Relaxed structures: CsRbAuP

In CsRbAuP, a fraction x of the P atoms was replaced by As. Every composition used one cell of 8 atoms with 2 of these sites, and the atoms and the lattice relaxed.

CsRbAuP (Ama2), relaxed in LDA (SIESTA):
{"group": "Ama2", "cell": {"a": 6.205, "b": 7.505, "c": 10.236}, "sites": [["Au", "4a", 0, 0, 0.3251], ["Cs", "4b", 0.25, 0.3533, 0.5007], ["P", "4b", 0.25, 0.2578, 0.8331], ["Rb", "4b", 0.25, 0.3525, 0.157]]}

Cs2Rb2Au2AsP (Pm), relaxed in PBEsol (our DFT code):
{"group": "Pm", "cell": {"a": 6.493, "b": 6.474, "c": 6.565, "beta": 108.17}, "sites": [["As", "1a", 0.0957, 0, 0.4265], ["Au", "2c", 0.3304, 0.2553, 0.68], ["Cs", "1a", 0.849, 0, 0.8472], ["Cs", "1b", 0.1465, 0.5, 0.1511], ["P", "1b", 0.5684, 0.5, 0.9047], ["Rb", "1a", 0.5056, 0, 0.1832], ["Rb", "1b", 0.8056, 0.5, 0.4955]]}

Cs2Rb2Au2AsP (Pm), relaxed in LDA (SIESTA):
{"group": "Pm", "cell": {"a": 6.38, "b": 6.22, "c": 6.426, "beta": 107.09}, "sites": [["As", "1a", 0.0823, 0, 0.4158], ["Au", "2c", 0.3314, 0.2521, 0.6817], ["Cs", "1a", 0.8518, 0, 0.8485], ["Cs", "1b", 0.1473, 0.5, 0.1468], ["P", "1b", 0.5776, 0.5, 0.9122], ["Rb", "1a", 0.5068, 0, 0.19], ["Rb", "1b", 0.8031, 0.5, 0.4915]]}

CsRbAuAs (Ama2), relaxed in PBEsol (our DFT code):
{"group": "Ama2", "cell": {"a": 6.508, "b": 7.742, "c": 10.666}, "sites": [["As", "4b", 0.25, 0.257, 0.8332], ["Au", "4a", 0, 0, 0.3248], ["Cs", "4b", 0.25, 0.3463, 0.4992], ["Rb", "4b", 0.25, 0.3436, 0.1587]]}
